Relaxed structures: NaLiPbGeCl6

Superlattices of NaLiPbGeCl6 and NaLiPbGeBr6 were built with (0001) interfaces. Each has n planes of Cl and then n of Br, and n was varied. Indices refer to the conventional cell of the ordered crystal (R3). Each stands free: its atoms and lattice relaxed, so the two kinds of layer share one in-plane lattice. The two pure crystals are given unstrained, in the same structure.

NaLiPbGeCl6 (R3), relaxed in HSE06 (VASP):
{"group": "R3", "cell": {"a": 7.085, "c": 19.813}, "sites": [["Cl", "9b", 0.0114, 0.4009, 0.7623], ["Cl", "9b", 0.0347, 0.615, 0.2588], ["Ge", "3a", 0, 0, 0.6609], ["Li", "3a", 0, 0, 0.4687], ["Na", "3a", 0, 0, 0.9998], ["Pb", "3a", 0, 0, 0.1817]]}

NaLiPbGeCl6 (R3), relaxed in r2SCAN (VASP):
{"group": "R3", "cell": {"a": 7.026, "c": 18.901}, "sites": [["Cl", "9b", 0.06, 0.342, 0.5734], ["Cl", "9b", 0.087, 0.72, 0.0765], ["Ge", "3a", 0, 0, 0.3345], ["Li", "3a", 0, 0, 0.5252], ["Na", "3a", 0, 0, 0.0014], ["Pb", "3a", 0, 0, 0.8147]]}

NaLiPbGeCl6 (R3), relaxed in GAM (VASP):
{"group": "R3", "cell": {"a": 7.108, "c": 19.824}, "sites": [["Cl", "9b", 0.0105, 0.3793, 0.7609], ["Cl", "9b", 0.0323, 0.6342, 0.2621], ["Ge", "3a", 0, 0, 0.6658], ["Li", "3a", 0, 0, 0.4561], ["Na", "3a", 0, 0, 0.9988], ["Pb", "3a", 0, 0, 0.1847]]}

NaLiPbGeBr3Cl3 (R3), 1 + 1 superlattice, relaxed in PBEsol (Quantum ESPRESSO):
{"group": "R3", "cell": {"a": 7.091, "c": 18.617}, "sites": [["Br", "9b", 0.0008, 0.3549, 0.7546], ["Cl", "9b", 0.0165, 0.7315, 0.5889], ["Ge", "3a", 0, 0, 0.6774], ["Li", "3a", 0, 0, 0.4974], ["Na", "3a", 0, 0, 0.9826], ["Pb", "3a", 0, 0, 0.1866]]}

NaLiPbGeBr3Cl3 (R3), 1 + 1 superlattice, relaxed in r2SCAN (VASP):
{"group": "R3", "cell": {"a": 7.209, "c": 18.994}, "sites": [["Br", "9b", 0.0391, 0.3365, 0.5761], ["Cl", "9b", 0.0812, 0.7031, 0.0765], ["Ge", "3a", 0, 0, 0.3317], ["Li", "3a", 0, 0, 0.5086], ["Na", "3a", 0, 0, 0.0122], ["Pb", "3a", 0, 0, 0.8152]]}

NaLiPbGeBr3Cl3 (R3), 1 + 1 superlattice, relaxed in GAM (VASP):
{"group": "R3", "cell": {"a": 7.363, "c": 19.683}, "sites": [["Br", "9b", 0.0039, 0.3663, 0.7586], ["Cl", "9b", 0.029, 0.74, 0.5918], ["Ge", "3a", 0, 0, 0.6676], ["Li", "3a", 0, 0, 0.4865], ["Na", "3a", 0, 0, 0.9847], ["Pb", "3a", 0, 0, 0.1842]]}

NaLiPbGeBr3Cl3 (R3), 2 + 2 superlattice, relaxed in HSE06 (VASP):
{"group": "R3", "cell": {"a": 7.25, "c": 40.784}, "sites": [["Br", "9b", 0.0041, 0.6284, 0.6214], ["Br", "9b", 0.0257, 0.4051, 0.8699], ["Cl", "9b", 0.0147, 0.6077, 0.1165], ["Cl", "9b", 0.0392, 0.4194, 0.3719], ["Ge", "3a", 0, 0, 0.1679], ["Ge", "3a", 0, 0, 0.672], ["Li", "3a", 0, 0, 0.2613], ["Li", "3a", 0, 0, 0.7654], ["Na", "3a", 0, 0, 0.0051], ["Na", "3a", 0, 0, 0.4947], ["Pb", "3a", 0, 0, 0.408], ["Pb", "3a", 0, 0, 0.9123]]}

NaLiPbGeBr3Cl3 (R3), 2 + 2 superlattice, relaxed in PBEsol (Quantum ESPRESSO):
{"group": "R3", "cell": {"a": 7.083, "c": 37.582}, "sites": [["Br", "9b", 0.015, 0.2961, 0.2025], ["Br", "9b", 0.0249, 0.6854, 0.9585], ["Cl", "9b", 0.013, 0.6492, 0.1192], ["Cl", "9b", 0.0247, 0.2888, 0.7079], ["Ge", "3a", 0, 0, 0.1573], ["Ge", "3a", 0, 0, 0.6654], ["Li", "3a", 0, 0, 0.2548], ["Li", "3a", 0, 0, 0.7593], ["Na", "3a", 0, 0, 0.0099], ["Na", "3a", 0, 0, 0.498], ["Pb", "3a", 0, 0, 0.4056], ["Pb", "3a", 0, 0, 0.9109]]}

NaLiPbGeBr3Cl3 (R3), 2 + 2 superlattice, relaxed in r2SCAN (VASP):
{"group": "R3", "cell": {"a": 7.189, "c": 39.091}, "sites": [["Br", "9b", 0.0264, 0.4004, 0.8694], ["Br", "9b", 0.0365, 0.703, 0.9564], ["Cl", "9b", 0.0135, 0.6187, 0.1173], ["Cl", "9b", 0.0378, 0.4184, 0.3735], ["Ge", "3a", 0, 0, 0.1643], ["Ge", "3a", 0, 0, 0.6705], ["Li", "3a", 0, 0, 0.259], ["Li", "3a", 0, 0, 0.7629], ["Na", "3a", 0, 0, 0.0065], ["Na", "3a", 0, 0, 0.4949], ["Pb", "3a", 0, 0, 0.4062], ["Pb", "3a", 0, 0, 0.9114]]}

NaLiPbGeBr3Cl3 (R3), 2 + 2 superlattice, relaxed in GAM (VASP):
{"group": "R3", "cell": {"a": 7.304, "c": 41.505}, "sites": [["Br", "9b", 0.0226, 0.6814, 0.7119], ["Br", "9b", 0.0505, 0.3565, 0.4665], ["Cl", "9b", 0.0552, 0.708, 0.2169], ["Cl", "9b", 0.0649, 0.3667, 0.9623], ["Ge", "3a", 0, 0, 0.328], ["Ge", "3a", 0, 0, 0.8347], ["Li", "3a", 0, 0, 0.2271], ["Li", "3a", 0, 0, 0.7291], ["Na", "3a", 0, 0, 0.5065], ["Na", "3a", 0, 0, 0.9938], ["Pb", "3a", 0, 0, 0.0894], ["Pb", "3a", 0, 0, 0.5931]]}

NaLiPbGeBr6 (R3), relaxed in PBEsol (Quantum ESPRESSO):
{"group": "R3", "cell": {"a": 7.222, "c": 19.366}, "sites": [["Br", "9b", 0.0007, 0.3471, 0.7547], ["Br", "9b", 0.0153, 0.7202, 0.5887], ["Ge", "3a", 0, 0, 0.679], ["Li", "3a", 0, 0, 0.4892], ["Na", "3a", 0, 0, 0.9934], ["Pb", "3a", 0, 0, 0.1825]]}

NaLiPbGeBr6 (R3), relaxed in r2SCAN (VASP):
{"group": "R3", "cell": {"a": 7.336, "c": 20.114}, "sites": [["Br", "9b", 0.0056, 0.3687, 0.7591], ["Br", "9b", 0.0299, 0.63, 0.2572], ["Ge", "3a", 0, 0, 0.6657], ["Li", "3a", 0, 0, 0.479], ["Na", "3a", 0, 0, 0.9999], ["Pb", "3a", 0, 0, 0.181]]}

NaLiPbGeBr6 (R3), relaxed in GAM (VASP):
{"group": "R3", "cell": {"a": 7.493, "c": 21.476}, "sites": [["Br", "9b", 0.0271, 0.3454, 0.5707], ["Br", "9b", 0.0505, 0.6923, 0.0709], ["Ge", "3a", 0, 0, 0.3384], ["Li", "3a", 0, 0, 0.5477], ["Na", "3a", 0, 0, 0.9968], ["Pb", "3a", 0, 0, 0.8181]]}
